Relaxed structures from a DFT study of Zn on Ga's site in GaP (F-43m)

They can include metastable forms and reference structures, such as a clean host or a free molecule. Learned potentials proposed many of the starting structures, and made any amorphous part.

A periodic cell (Ga26P27Zn, charge -1), relaxed in r2SCAN:
54
Lattice="-8.178 0 8.178 0 8.178 8.178 -8.178 8.178 0" pbc="T T T"
P -4.096 4.088 4.087
P -6.824 6.815 4.08
P -9.552 9.54 4.085
Ga -5.463 5.457 5.449
Ga -8.187 8.178 5.444
Ga -2.732 2.727 5.455
P -6.82 4.083 6.813
P -9.552 6.812 6.813
P -4.097 6.814 6.815
P -12.281 9.538 6.812
P -6.823 9.538 6.813
P -9.546 12.271 6.814
Ga -8.187 5.446 8.175
Ga -10.917 8.18 8.177
Ga -5.456 8.181 8.18
Zn -0.014 8.169 8.177
Ga -13.65 10.891 8.199
Ga -8.185 10.909 8.176
Ga -10.904 13.642 8.195
P -9.551 4.085 9.542
P -12.282 6.814 9.537
P -6.822 6.808 9.541
P -15.016 9.531 9.526
P -9.548 9.539 9.541
P -4.094 9.543 9.544
P -12.276 12.264 9.537
P -6.826 12.274 9.54
P -9.552 14.997 9.536
Ga -10.912 5.459 10.899
Ga -13.653 8.207 10.886
Ga -8.183 8.178 10.908
Ga -16.345 10.892 10.889
Ga -10.918 10.905 10.908
Ga -5.466 10.907 10.9
Ga -13.635 13.624 10.908
Ga -8.213 13.645 10.89
Ga -10.905 16.337 10.894
P -9.547 6.814 12.27
P -12.275 9.531 12.269
P -6.824 9.543 12.273
P -15.006 12.261 12.265
P -9.545 12.26 12.267
P -12.273 14.99 12.268
Ga -10.898 8.2 13.644
Ga -13.633 10.907 13.625
Ga -8.21 10.892 13.645
Ga -16.34 13.643 13.639
Ga -10.914 13.621 13.626
Ga -13.65 16.335 13.636
P -9.538 9.529 15.005
P -12.273 12.262 14.998
P -15.006 15 14.994
Ga -10.899 10.892 16.334
Ga -13.653 13.643 16.329

A periodic cell (Ga26P27Zn, charge +1), relaxed in r2SCAN:
54
Lattice="-8.178 0 8.178 0 8.178 8.178 -8.178 8.178 0" pbc="T T T"
Ga -5.473 8.05 2.597
Ga -5.428 2.737 2.734
Ga -0.207 3.037 3.028
P -6.831 6.767 4.042
P -4.039 4.087 4.087
P -9.49 9.496 4.082
Ga -5.346 0.105 5.449
Ga -5.469 5.421 5.423
Ga -10.895 5.451 5.447
Ga -2.884 8.204 5.378
Ga -10.789 10.987 5.438
Ga -8.112 8.149 5.457
Ga -5.466 10.905 5.466
Ga -0.013 5.713 5.702
P -6.835 4.035 6.768
P -9.496 6.79 6.793
P -4.151 6.794 6.796
P -6.814 9.547 6.827
P -12.087 9.575 6.772
P -9.515 12.336 6.9
Ga -5.478 2.591 8.045
Ga -8.12 5.449 8.15
Ga -2.891 5.379 8.206
Ga -10.801 8.174 8.173
Ga -5.458 8.178 8.181
Zn -0.59 8.178 8.178
Ga -8.147 10.926 8.207
Ga -2.763 10.898 8.157
Ga -13.52 5.446 8.276
P -14.868 8.857 8.871
P -9.505 4.077 9.496
P -6.822 6.823 9.546
P -4.093 9.539 9.545
P -12.429 12.154 9.539
P -12.089 6.771 9.57
P -9.513 9.565 9.561
P -6.787 12.286 9.564
P -9.71 14.863 9.586
Ga -5.477 5.473 10.915
Ga -8.152 8.21 10.92
Ga -2.764 8.164 10.906
Ga -10.961 10.887 10.877
Ga -8.23 13.601 10.89
Ga -10.799 5.441 10.973
P -12.416 9.532 12.15
P -9.594 12.241 12.238
P -9.521 6.893 12.326
P -6.788 9.563 12.282
P -12.279 14.991 12.292
P -14.992 12.432 12.442
Ga -8.233 10.894 13.588
P -9.699 9.577 14.857
P -12.276 12.289 14.991
P -14.728 15.301 15.308

A periodic cell (Ga63P64Zn, charge -1), relaxed in r2SCAN:
128
Lattice="-10.904 0 10.904 0 10.904 10.904 -10.904 10.904 0" pbc="T T T"
P -4.09 4.09 4.089
P -6.817 6.817 4.087
P -9.543 9.542 4.079
P -12.269 12.268 4.081
Ga -8.185 8.186 5.446
Ga -10.905 10.905 5.44
Ga -13.626 13.627 5.447
Ga -5.454 5.454 5.451
P -6.816 4.089 6.816
P -9.541 6.814 6.813
P -4.089 6.815 6.815
P -12.267 9.543 6.814
P -6.813 9.541 6.813
P -14.996 12.267 6.813
P -9.543 12.265 6.813
P -12.268 14.996 6.813
Ga -8.183 5.449 8.183
Ga -10.906 8.177 8.176
Ga -5.447 8.185 8.184
Ga -13.633 10.904 8.176
Ga -8.176 10.905 8.175
Ga -16.361 13.626 8.183
Ga -10.903 13.633 8.175
Ga -13.625 16.363 8.183
P -9.54 4.082 9.54
P -12.266 6.814 9.543
P -6.812 6.814 9.541
P -14.995 9.543 9.543
P -9.541 9.54 9.541
P -4.081 9.542 9.543
P -17.728 12.268 9.54
P -12.268 12.268 9.54
P -6.814 12.266 9.542
P -14.995 14.996 9.54
P -9.542 14.995 9.542
P -12.267 17.728 9.542
Ga -10.905 5.441 10.904
Ga -13.633 8.177 10.903
Ga -8.177 8.176 10.905
Ga -16.368 10.906 10.904
Ga -10.905 10.905 10.904
Ga -5.442 10.905 10.905
Zn -0.003 10.904 10.903
Ga -19.097 13.616 10.927
Ga -13.633 13.633 10.905
Ga -8.176 13.633 10.903
Ga -16.356 16.356 10.912
Ga -10.904 16.368 10.904
Ga -13.616 19.097 10.928
P -12.268 4.082 12.268
P -14.996 6.814 12.268
P -9.543 6.812 12.266
P -17.729 9.542 12.266
P -12.268 9.54 12.268
P -6.814 9.542 12.266
P -20.455 12.261 12.257
P -14.995 12.266 12.266
P -9.541 12.267 12.268
P -4.082 12.268 12.268
P -17.719 14.994 12.264
P -12.266 14.995 12.266
P -6.813 14.996 12.267
P -14.995 17.718 12.265
P -9.543 17.729 12.266
P -12.263 20.453 12.261
Ga -13.626 5.449 13.625
Ga -16.362 8.186 13.624
Ga -10.903 8.176 13.632
Ga -19.1 10.929 13.613
Ga -13.633 10.905 13.633
Ga -8.176 10.903 13.632
Ga -21.786 13.616 13.615
Ga -16.362 13.63 13.631
Ga -10.905 13.633 13.632
Ga -5.449 13.626 13.625
Ga -19.082 16.352 13.631
Ga -13.633 16.36 13.632
Ga -8.185 16.363 13.624
Ga -16.354 19.08 13.632
Ga -10.93 19.098 13.615
Ga -13.618 21.786 13.617
P -12.268 6.814 14.996
P -14.996 9.54 14.996
P -9.542 9.542 14.995
P -17.719 12.263 14.993
P -12.266 12.266 14.995
P -6.813 12.267 14.995
P -20.449 14.993 14.994
P -14.993 14.99 14.992
P -9.541 14.996 14.996
P -17.721 17.718 14.993
P -12.266 17.717 14.995
P -14.995 20.446 14.995
Ga -13.625 8.185 16.362
Ga -16.356 10.913 16.356
Ga -10.904 10.905 16.367
Ga -19.081 13.631 16.351
Ga -13.632 13.63 16.361
Ga -8.183 13.626 16.36
Ga -21.8 16.357 16.356
Ga -16.357 16.355 16.356
Ga -10.913 16.357 16.356
Ga -19.082 19.081 16.36
Ga -13.631 19.08 16.353
Ga -16.356 21.8 16.356
P -12.267 9.542 17.728
P -14.994 12.262 17.719
P -9.54 12.268 17.727
P -17.72 14.99 17.72
P -12.264 14.993 17.718
P -20.448 17.717 17.718
P -14.992 17.718 17.72
P -17.717 20.446 17.718
Ga -13.615 10.928 19.099
Ga -16.352 13.631 19.081
Ga -10.927 13.617 19.097
Ga -19.081 16.36 19.08
Ga -13.63 16.352 19.082
Ga -21.785 19.098 19.097
Ga -16.359 19.08 19.081
Ga -19.096 21.786 19.095
P -14.994 14.993 20.449
P -17.718 17.718 20.447
P -12.26 12.261 20.453
P -20.452 20.454 20.451
Ga -13.616 13.616 21.786
Ga -16.356 16.357 21.799
Ga -19.098 19.098 21.783

A periodic cell (Ga26P27Zn, charge -1), relaxed in HSE06:
54
Lattice="-8.178 0 8.178 0 8.178 8.178 -8.178 8.178 0" pbc="T T T"
P -4.099 4.094 4.089
P -6.828 6.812 4.077
P -9.552 9.541 4.078
Ga -8.187 8.179 5.442
Ga -2.731 2.727 5.451
Ga -5.467 5.462 5.454
P -6.824 4.08 6.81
P -9.547 6.811 6.814
P -4.082 6.811 6.812
P -12.281 9.545 6.812
P -6.824 9.541 6.816
P -9.554 12.278 6.814
Ga -8.184 5.443 8.179
Ga -10.922 8.176 8.174
Ga -5.451 8.175 8.174
Zn -0.009 8.174 8.177
Ga -13.655 10.891 8.2
Ga -8.189 10.915 8.177
Ga -10.903 13.641 8.208
P -9.552 4.079 9.542
P -12.286 6.814 9.541
P -6.823 6.816 9.543
P -15.011 9.535 9.531
P -9.551 9.539 9.539
P -4.092 9.539 9.543
P -12.278 12.257 9.535
P -6.823 12.278 9.538
P -9.549 14.999 9.538
Ga -10.91 5.459 10.898
Ga -13.656 8.206 10.888
Ga -8.19 8.178 10.914
Ga -16.34 10.892 10.889
Ga -10.916 10.907 10.911
Ga -5.464 10.906 10.898
Ga -13.635 13.621 10.904
Ga -8.217 13.641 10.889
Ga -10.906 16.33 10.894
P -9.552 6.812 12.279
P -12.276 9.531 12.263
P -6.818 9.539 12.273
P -15.004 12.262 12.264
P -9.543 12.263 12.272
P -12.279 14.991 12.266
Ga -10.898 8.21 13.643
Ga -13.632 10.904 13.622
Ga -8.211 10.887 13.641
Ga -16.338 13.639 13.639
Ga -10.918 13.623 13.626
Ga -13.648 16.332 13.641
P -9.54 9.534 15.004
P -12.274 12.261 14.997
P -15.004 14.996 14.992
Ga -10.902 10.89 16.331
Ga -13.649 13.643 16.326

A periodic cell (Ga26P27Zn, net moment 1 μB), relaxed in HSE06:
54
Lattice="-8.178 0 8.178 0 8.178 8.178 -8.178 8.178 0" pbc="T T T"
Ga -2.721 0.006 2.719
Ga -5.459 2.736 2.727
P -4.096 4.09 4.091
P -6.819 6.815 4.088
P -9.544 9.542 4.09
Ga -5.467 0.006 5.465
Ga -2.731 2.739 5.454
Ga -10.908 5.457 5.455
Ga -5.458 5.467 5.456
Ga -8.182 8.184 5.45
P -6.818 4.086 6.816
P -9.545 6.816 6.819
P -4.09 6.816 6.819
P -12.273 9.543 6.819
P -6.819 9.541 6.817
P -9.546 12.268 6.819
Zn -8.181 0.012 8.182
Ga -5.469 2.73 8.199
Ga -8.183 5.455 8.18
Ga -10.914 8.185 8.182
Ga -5.454 8.185 8.18
Ga -8.182 10.914 8.181
Ga -10.907 13.644 8.196
P -9.547 4.087 9.545
P -12.275 6.814 9.545
P -6.821 6.816 9.544
P -15.003 9.534 9.539
P -9.547 9.541 9.544
P -4.09 9.542 9.541
P -12.275 12.262 9.548
P -6.82 12.269 9.544
P -9.549 14.98 9.544
Ga -8.164 2.73 10.895
Ga -10.908 5.466 10.907
Ga -5.457 5.461 10.906
Ga -13.645 8.208 10.896
Ga -8.185 8.187 10.911
Ga -10.912 10.912 10.913
Ga -8.199 13.645 10.902
P -9.545 6.815 12.274
P -12.272 9.536 12.27
P -6.822 9.543 12.274
P -14.994 12.262 12.267
P -9.545 12.263 12.273
P -12.271 14.991 12.271
Ga -10.899 8.209 13.642
Ga -13.629 10.912 13.63
Ga -8.204 10.906 13.647
Ga -16.345 13.643 13.635
P -9.539 9.529 15.003
P -12.268 12.264 14.997
P -14.997 14.98 14.993
Ga -10.895 10.906 16.339
Ga -13.64 13.645 16.344

A periodic cell (Ga26P27Zn, charge +1), relaxed in HSE06:
54
Lattice="-8.178 0 8.178 0 8.178 8.178 -8.178 8.178 0" pbc="T T T"
Ga -5.471 8.036 2.58
Ga -5.428 2.741 2.741
Ga -0.222 3.066 3.06
P -6.828 6.772 4.037
P -4.036 4.093 4.093
P -9.487 9.497 4.075
Ga -5.47 5.422 5.427
Ga -2.893 8.207 5.369
Ga -13.505 8.268 5.448
Ga -10.775 10.988 5.438
Ga -8.107 8.153 5.454
Ga -5.48 10.897 5.461
P -6.834 4.034 6.774
P -9.489 6.785 6.786
P -4.148 6.796 6.798
P -6.821 9.55 6.835
P -12.071 9.577 6.761
P -9.514 12.353 6.903
Ga -5.474 2.571 8.025
Ga -8.118 5.446 8.158
Ga -2.898 5.375 8.214
Ga -10.797 8.164 8.167
Ga -5.459 8.176 8.182
Zn -0.639 8.235 8.231
Ga -8.148 10.936 8.21
Ga -2.772 10.899 8.151
Ga -13.505 5.436 8.265
P -14.848 8.793 8.806
P -9.502 4.069 9.495
P -6.828 6.829 9.55
P -4.1 9.545 9.544
P -12.445 12.138 9.536
P -12.081 6.762 9.571
P -9.509 9.56 9.554
P -6.78 12.294 9.563
P -9.724 14.859 9.603
Ga -5.489 5.464 10.908
Ga -8.153 8.212 10.93
Ga -2.78 8.163 10.909
Ga -10.96 10.881 10.869
Ga -8.228 13.603 10.891
Ga -10.793 5.436 10.969
P -12.43 9.535 12.135
P -9.589 12.233 12.232
P -9.521 6.891 12.336
P -6.779 9.556 12.29
P -12.282 14.978 12.284
P -15.005 12.457 12.468
Ga -8.226 10.892 13.59
Ga -10.886 13.621 13.616
Ga -8.189 5.736 13.9
P -9.715 9.591 14.841
P -12.276 12.283 14.974
P -14.685 15.334 15.344

A periodic cell (Ga26P27Zn, charge -1), relaxed in DD-RSH-CAM:
54
Lattice="-8.178 0 8.178 0 8.178 8.178 -8.178 8.178 0" pbc="T T T"
P -4.099 4.094 4.089
P -6.827 6.812 4.076
P -9.552 9.542 4.079
Ga -8.187 8.178 5.441
Ga -2.731 2.728 5.451
Ga -5.466 5.461 5.454
P -6.823 4.081 6.809
P -9.547 6.811 6.814
P -4.083 6.811 6.812
P -12.281 9.545 6.811
P -6.824 9.541 6.816
P -9.554 12.278 6.814
Ga -8.184 5.442 8.179
Ga -10.922 8.176 8.175
Ga -5.45 8.175 8.174
Zn -0.009 8.171 8.177
Ga -13.653 10.892 8.199
Ga -8.189 10.915 8.177
Ga -10.905 13.638 8.207
P -9.552 4.08 9.542
P -12.286 6.814 9.541
P -6.823 6.816 9.543
P -15.007 9.541 9.536
P -9.551 9.539 9.539
P -4.093 9.54 9.544
P -12.278 12.257 9.536
P -6.823 12.278 9.539
P -9.555 14.994 9.544
Ga -10.91 5.459 10.899
Ga -13.655 8.205 10.889
Ga -8.189 8.178 10.914
Ga -16.341 10.893 10.891
Ga -10.916 10.906 10.911
Ga -5.465 10.907 10.899
Ga -13.635 13.62 10.904
Ga -8.217 13.639 10.891
Ga -10.907 16.331 10.896
P -9.552 6.812 12.279
P -12.275 9.531 12.263
P -6.818 9.54 12.272
P -15.004 12.262 12.264
P -9.544 12.263 12.272
P -12.279 14.991 12.267
Ga -10.899 8.209 13.642
Ga -13.632 10.904 13.622
Ga -8.21 10.888 13.64
Ga -16.338 13.638 13.638
Ga -10.917 13.623 13.626
Ga -13.646 16.333 13.639
P -9.545 9.54 15
P -12.274 12.261 14.997
P -14.998 14.991 14.986
Ga -10.903 10.891 16.332
Ga -13.648 13.641 16.326

A periodic cell (Ga26P27Zn, net moment 1 μB), relaxed in DD-RSH-CAM:
54
Lattice="-8.178 0 8.178 0 8.178 8.178 -8.178 8.178 0" pbc="T T T"
Zn -0.003 0.008 0.004
Ga -2.723 0.007 2.721
Ga -5.459 2.736 2.727
P -4.096 4.09 4.091
P -6.818 6.815 4.087
P -9.544 9.544 4.09
Ga -8.182 8.184 5.45
Ga -5.465 0.007 5.463
Ga -2.731 2.739 5.454
Ga -10.908 5.458 5.455
Ga -5.458 5.467 5.456
P -6.818 4.087 6.815
P -9.545 6.816 6.819
P -4.09 6.816 6.818
P -12.273 9.544 6.819
P -6.819 9.541 6.817
P -9.546 12.268 6.818
Ga -5.468 2.731 8.199
Ga -8.183 5.455 8.18
Ga -2.731 5.463 8.196
Ga -10.914 8.185 8.182
Ga -5.453 8.185 8.18
Ga -8.183 10.914 8.181
P -9.547 4.088 9.546
P -12.275 6.814 9.545
P -6.822 6.816 9.543
P -14.999 9.539 9.543
P -9.547 9.541 9.544
P -4.091 9.543 9.541
P -12.275 12.262 9.548
P -6.82 12.269 9.544
P -9.556 14.975 9.552
Ga -8.164 2.731 10.896
Ga -10.909 5.466 10.907
Ga -5.457 5.461 10.906
Ga -13.644 8.209 10.897
Ga -8.185 8.186 10.912
Ga -10.913 10.911 10.913
Ga -8.199 13.643 10.904
P -9.546 6.815 12.274
P -12.272 9.536 12.27
P -6.822 9.544 12.273
P -14.993 12.263 12.266
P -9.546 12.263 12.274
P -12.271 14.991 12.271
Ga -10.9 8.209 13.641
Ga -13.629 10.912 13.63
Ga -8.204 10.906 13.646
Ga -16.345 13.641 13.633
P -9.543 9.534 15
P -12.267 12.264 14.996
P -14.989 14.975 14.986
Ga -10.896 10.907 16.34
Ga -13.638 13.643 16.344

A periodic cell (Ga26P27Zn, charge +1), relaxed in DD-RSH-CAM:
54
Lattice="-8.178 0 8.178 0 8.178 8.178 -8.178 8.178 0" pbc="T T T"
Ga -5.479 8.041 2.578
Ga -5.421 2.739 2.74
Ga -0.197 3.051 3.044
P -6.826 6.768 4.038
P -4.027 4.089 4.09
P -9.476 9.49 4.071
Ga -10.887 5.447 5.441
Ga -5.464 5.416 5.423
Ga -2.902 8.203 5.356
Ga -10.761 10.989 5.434
Ga -8.102 8.149 5.456
Ga -13.507 8.276 5.455
Ga -5.478 10.901 5.463
P -6.832 4.034 6.771
P -9.488 6.786 6.788
P -4.147 6.793 6.796
P -12.065 9.582 6.765
P -6.817 9.55 6.836
P -9.507 12.356 6.903
Ga -5.483 2.567 8.03
Ga -2.772 10.903 8.147
Ga -8.114 5.447 8.155
Ga -2.907 5.361 8.211
Ga -10.796 8.166 8.169
Ga -5.456 8.174 8.182
Zn -0.668 8.21 8.204
Ga -8.146 10.935 8.211
Ga -13.508 5.443 8.273
P -14.873 8.808 8.821
P -9.495 4.064 9.489
P -4.093 9.542 9.542
P -12.457 12.134 9.537
P -12.077 6.767 9.575
P -6.826 6.83 9.55
P -9.509 9.564 9.557
P -6.777 12.293 9.566
P -9.736 14.838 9.61
Ga -5.489 5.465 10.913
Ga -8.152 8.214 10.93
Ga -2.778 8.16 10.912
Ga -10.963 10.882 10.87
Ga -8.226 13.598 10.894
Ga -10.781 5.432 10.97
P -12.44 9.538 12.13
P -9.593 12.234 12.232
P -9.516 6.891 12.337
P -6.776 9.559 12.289
P -12.286 14.982 12.29
P -15.005 12.464 12.475
Ga -8.225 10.895 13.585
Ga -8.181 5.752 13.915
P -9.73 9.601 14.82
P -12.281 12.291 14.977
P -14.695 15.344 15.354
